Relaxed structures: In2Ga3N3As2

Films of In2Ga3N3As2 with (010) faces were cut to different thicknesses. Each has the bulk's composition, and bare surfaces. Indices refer to the conventional cell of the ordered crystal (Cm). The in-plane lattice was held at the bulk's, and all atoms relaxed.

In2Ga3N3As2 (Cm), relaxed in PBEsol:
{"group": "Cm", "cell": {"a": 11.899, "b": 3.579, "c": 9.026, "beta": 119.42}, "sites": [["As", "2a", 0.0019, 0, 0.7557], ["As", "2a", 0.2987, 0.5, 0.948], ["Ga", "2a", 0.0864, 0.5, 0.3986], ["Ga", "2a", 0.1973, 0, 0.7469], ["Ga", "2a", 0.3086, 0.5, 0.2266], ["In", "2a", 0.0445, 0, 0.0673], ["In", "2a", 0.3597, 0, 0.545], ["N", "2a", 0.1384, 0.5, 0.2178], ["N", "2a", 0.1658, 0, 0.5142], ["N", "2a", 0.3985, 0, 0.3299]]}

In2Ga3N3As2 (Cm), relaxed in r2SCAN+D3(BJ)-ATM:
{"group": "Cm", "cell": {"a": 11.914, "b": 3.606, "c": 8.97, "beta": 120.02}, "sites": [["As", "2a", 0.0004, 0, 0.7529], ["As", "2a", 0.3003, 0.5, 0.9482], ["Ga", "2a", 0.086, 0.5, 0.3989], ["Ga", "2a", 0.1968, 0, 0.7493], ["Ga", "2a", 0.309, 0.5, 0.2254], ["In", "2a", 0.0459, 0, 0.0669], ["In", "2a", 0.3587, 0, 0.5453], ["N", "2a", 0.1399, 0.5, 0.219], ["N", "2a", 0.1649, 0, 0.5145], ["N", "2a", 0.3982, 0, 0.3296]]}

The (010) surface of In2Ga3N3As2 (Cm), 3.6 Å film, relaxed in r2SCAN:
20
Lattice="10.7854 0.0678 0 -2.5822 8.617 0 0 0 14.7894" pbc="T T F"
As 4.14 1.884 5.428
As 6.157 5.991 5.665
In 4.197 4.359 6.238
In 6.132 1.608 7.046
Ga 5.603 7.942 6.973
Ga 3.075 0.623 7.224
N 0.74 7.402 7.196
N 9.372 0.746 7.3
Ga 2.514 6.874 7.334
N -0.268 3.841 7.361
N 3.833 8.183 7.428
Ga 9.197 2.599 7.455
N 2.688 5.02 7.489
N 7.424 3.128 7.594
Ga 7.177 4.965 7.565
In -0.552 5.882 7.743
Ga 1.501 3.599 7.816
In 0.095 0.017 8.552
As 2.056 1.649 9.125
As 8.242 6.226 9.362

The (010) surface of In2Ga3N3As2 (Cm), 3.6 Å film, relaxed in PBEsol:
20
Lattice="10.8422 0.0006 0 -2.6495 8.6289 0 0 0 14.7894" pbc="T T F"
As 4.129 1.859 5.454
As 6.127 5.951 5.645
In 4.194 4.324 6.284
In 6.158 1.567 7.005
Ga 5.581 7.903 6.965
N 0.713 7.39 7.24
Ga 3.098 0.6 7.273
N 9.425 0.691 7.282
Ga 2.488 6.855 7.331
N -0.288 3.85 7.389
N 3.808 8.165 7.4
Ga 9.234 2.541 7.459
N 7.458 3.075 7.55
Ga 7.195 4.914 7.516
N 2.679 5.005 7.508
Ga 1.485 3.588 7.824
In -0.588 5.881 7.784
In 0.098 0.01 8.506
As 2.031 1.637 9.144
As 8.225 6.174 9.336

The (010) surface of In2Ga3N3As2 (Cm), 3.6 Å film, relaxed in r2SCAN+D3(BJ)-ATM:
20
Lattice="10.7461 0.0712 0 -2.5699 8.5937 0 0 0 14.7894" pbc="T T F"
As 4.123 1.879 5.417
As 6.148 5.978 5.659
In 4.186 4.351 6.229
Ga 5.588 7.922 6.97
In 6.102 1.606 7.053
Ga 3.058 0.626 7.215
N 0.734 7.383 7.183
N 9.346 0.745 7.294
Ga 2.505 6.856 7.337
N -0.265 3.83 7.352
N 3.823 8.163 7.438
Ga 9.163 2.595 7.453
N 2.688 5.006 7.495
N 7.392 3.122 7.607
Ga 7.146 4.958 7.575
In -0.556 5.867 7.737
Ga 1.5 3.589 7.819
In 0.098 0.019 8.561
As 2.06 1.646 9.13
As 8.211 6.211 9.372

The (010) surface of In2Ga3N3As2 (Cm), 5.4 Å film, relaxed in r2SCAN:
30
Lattice="10.7854 0.0678 0 -2.5822 8.617 0 0 0 16.5788" pbc="T T F"
As 4.928 2.068 5.838
As 5.864 5.868 6.039
Ga 3.456 0.381 6.606
N 9.001 0.894 6.628
In 3.879 4.335 6.637
In -0.247 5.812 6.604
N 1.311 7.199 6.646
N -0.183 3.723 6.693
Ga 5.233 8.074 6.815
Ga 9.037 2.74 6.886
In 10.33 0.338 8.289
As 1.886 1.306 8.289
In 6.056 1.747 8.289
N 7.687 3.236 8.289
Ga 0.971 3.571 8.289
N 2.531 4.866 8.289
Ga 6.831 5.026 8.289
As 8.638 6.565 8.289
Ga 2.35 6.878 8.289
N 3.932 8.152 8.289
Ga 9.037 2.74 9.693
Ga 5.233 8.074 9.764
N -0.183 3.723 9.886
In 3.879 4.335 9.942
N 1.311 7.199 9.933
Ga 3.456 0.381 9.973
N 9.001 0.894 9.951
In -0.247 5.812 9.974
As 5.864 5.868 10.54
As 4.928 2.068 10.741

The (010) surface of In2Ga3N3As2 (Cm), 5.4 Å film, relaxed in PBEsol:
30
Lattice="10.8422 0.0006 0 -2.6495 8.6289 0 0 0 16.5788" pbc="T T F"
As 4.947 2.051 5.852
As 5.878 5.824 6.049
Ga 3.471 0.361 6.626
N 9.06 0.833 6.61
In -0.299 5.817 6.633
N 1.271 7.188 6.645
N -0.206 3.73 6.688
In 3.886 4.305 6.665
Ga 5.219 8.029 6.83
Ga 9.07 2.68 6.897
In 10.369 0.282 8.289
As 1.879 1.303 8.289
In 6.065 1.694 8.289
N 7.702 3.172 8.289
Ga 0.946 3.576 8.289
N 2.519 4.854 8.289
Ga 6.816 4.955 8.289
As 8.617 6.515 8.289
Ga 2.315 6.861 8.289
N 3.898 8.122 8.289
Ga 9.07 2.68 9.682
Ga 5.219 8.029 9.749
N -0.206 3.73 9.891
In 3.886 4.305 9.914
In -0.299 5.817 9.946
N 1.271 7.188 9.934
Ga 3.471 0.361 9.953
N 9.06 0.833 9.969
As 5.878 5.824 10.53
As 4.947 2.051 10.726

The (010) surface of In2Ga3N3As2 (Cm), 5.4 Å film, relaxed in r2SCAN+D3(BJ)-ATM:
30
Lattice="10.7461 0.0712 0 -2.5699 8.5937 0 0 0 16.5788" pbc="T T F"
As 4.918 2.065 5.837
As 5.847 5.853 6.039
Ga 3.446 0.383 6.604
N 8.968 0.894 6.625
In 3.863 4.324 6.636
In -0.246 5.799 6.602
N 1.314 7.179 6.642
N -0.179 3.712 6.69
Ga 5.213 8.053 6.814
Ga 9.001 2.738 6.885
In 10.29 0.343 8.289
As 1.883 1.304 8.289
In 6.031 1.744 8.289
N 7.657 3.231 8.289
Ga 0.968 3.562 8.289
N 2.524 4.853 8.289
Ga 6.801 5.017 8.289
As 8.608 6.551 8.289
Ga 2.345 6.86 8.289
N 3.919 8.131 8.289
Ga 9.001 2.738 9.694
Ga 5.213 8.053 9.765
N -0.179 3.712 9.889
In 3.863 4.324 9.943
N 1.314 7.179 9.936
Ga 3.446 0.383 9.975
N 8.968 0.894 9.954
In -0.246 5.799 9.977
As 5.847 5.853 10.54
As 4.918 2.065 10.742

The (010) surface of In2Ga3N3As2 (Cm), 7.2 Å film, relaxed in r2SCAN:
40
Lattice="10.7854 0.0678 0 -2.5822 8.617 0 0 0 18.3683" pbc="T T F"
As 4.889 2.132 5.763
As 5.896 5.791 6.018
Ga 3.434 0.473 6.612
In -0.148 5.82 6.589
N 8.942 0.834 6.719
N 1.316 7.301 6.669
N -0.149 3.731 6.753
In 3.885 4.361 6.768
Ga 5.267 7.931 6.929
Ga 9.138 2.684 6.998
In 6.184 1.685 8.065
Ga 7.023 4.898 8.134
In 10.349 0.235 8.213
As 1.812 1.369 8.194
As 8.759 6.51 8.193
Ga 0.972 3.658 8.328
N 2.479 4.978 8.288
Ga 2.272 6.986 8.31
N 7.828 3.125 8.352
N 3.963 8.105 8.361
N -0.139 3.763 10.007
N 1.144 7.399 10.017
Ga 5.073 8 10.04
N 9.162 0.703 10.08
Ga 8.956 2.712 10.059
Ga 2.921 0.556 10.234
As 4.657 2.168 10.175
In 3.665 4.51 10.155
As 5.914 5.711 10.174
In -0.5 5.96 10.303
Ga 1.166 3.588 11.439
Ga 2.454 6.958 11.37
In 10.569 0.087 11.6
N 2.258 5.108 11.649
N 3.952 8.073 11.615
N 7.999 3.027 11.699
In 6.535 1.546 11.78
Ga 7.535 4.815 11.756
As 1.794 1.449 12.35
As -1.795 6.407 12.606

The (010) surface of In2Ga3N3As2 (Cm), 7.2 Å film, relaxed in PBEsol:
40
Lattice="10.8422 0.0006 0 -2.6495 8.6289 0 0 0 18.3683" pbc="T T F"
As 4.913 2.121 5.797
As 5.898 5.751 6.037
Ga 3.456 0.448 6.636
In -0.203 5.823 6.623
N 9.01 0.773 6.698
N 1.278 7.285 6.676
N -0.169 3.733 6.76
In 3.895 4.331 6.82
Ga 9.17 2.622 7.017
Ga 5.251 7.896 6.951
In 6.188 1.638 8.092
Ga 7.009 4.827 8.139
In 10.404 0.18 8.201
As 1.82 1.366 8.194
As 8.737 6.457 8.19
Ga 0.955 3.659 8.332
N 2.47 4.964 8.304
Ga 2.241 6.965 8.314
N 7.842 3.063 8.355
N 3.928 8.081 8.366
N -0.168 3.766 10.002
N 1.096 7.377 10.013
Ga 5.052 7.974 10.036
N 9.216 0.65 10.064
Ga 8.987 2.651 10.054
Ga 2.913 0.513 10.23
As 4.641 2.142 10.179
In 3.658 4.494 10.168
As 5.916 5.681 10.174
In -0.558 5.952 10.276
Ga 1.155 3.581 11.418
Ga 2.424 6.936 11.352
In 10.641 0.016 11.548
N 3.927 8.047 11.608
In 6.543 1.508 11.746
N 8.024 2.971 11.693
Ga 7.553 4.762 11.732
N 2.264 5.087 11.67
As 1.801 1.436 12.332
As -1.832 6.435 12.571

The (010) surface of In2Ga3N3As2 (Cm), 7.2 Å film, relaxed in r2SCAN+D3(BJ)-ATM:
40
Lattice="10.7461 0.0712 0 -2.5699 8.5937 0 0 0 18.3683" pbc="T T F"
As 4.878 2.13 5.762
As 5.88 5.774 6.02
Ga 3.424 0.474 6.611
In -0.147 5.807 6.588
N 8.904 0.835 6.716
N -0.145 3.72 6.748
N 1.32 7.282 6.666
In 3.87 4.35 6.773
Ga 5.247 7.907 6.929
Ga 9.104 2.681 6.995
In 6.163 1.682 8.065
Ga 6.995 4.889 8.137
In 10.308 0.239 8.211
As 1.807 1.367 8.192
As 8.729 6.497 8.199
Ga 0.968 3.649 8.328
N 2.47 4.966 8.292
Ga 2.264 6.97 8.313
N 7.801 3.12 8.355
N 3.95 8.083 8.364
N -0.138 3.751 10.004
N 1.143 7.381 10.014
Ga 5.056 7.981 10.04
N 9.128 0.705 10.076
Ga 8.922 2.708 10.055
Ga 2.907 0.556 10.232
As 4.641 2.164 10.169
In 3.65 4.5 10.157
As 5.895 5.699 10.176
In -0.495 5.943 10.304
Ga 1.159 3.575 11.439
Ga 2.446 6.943 11.373
In 10.528 0.088 11.596
N 3.944 8.053 11.62
N 7.978 3.021 11.702
N 2.246 5.096 11.653
In 6.511 1.546 11.781
Ga 7.512 4.807 11.758
As 1.792 1.442 12.348
As -1.78 6.391 12.606
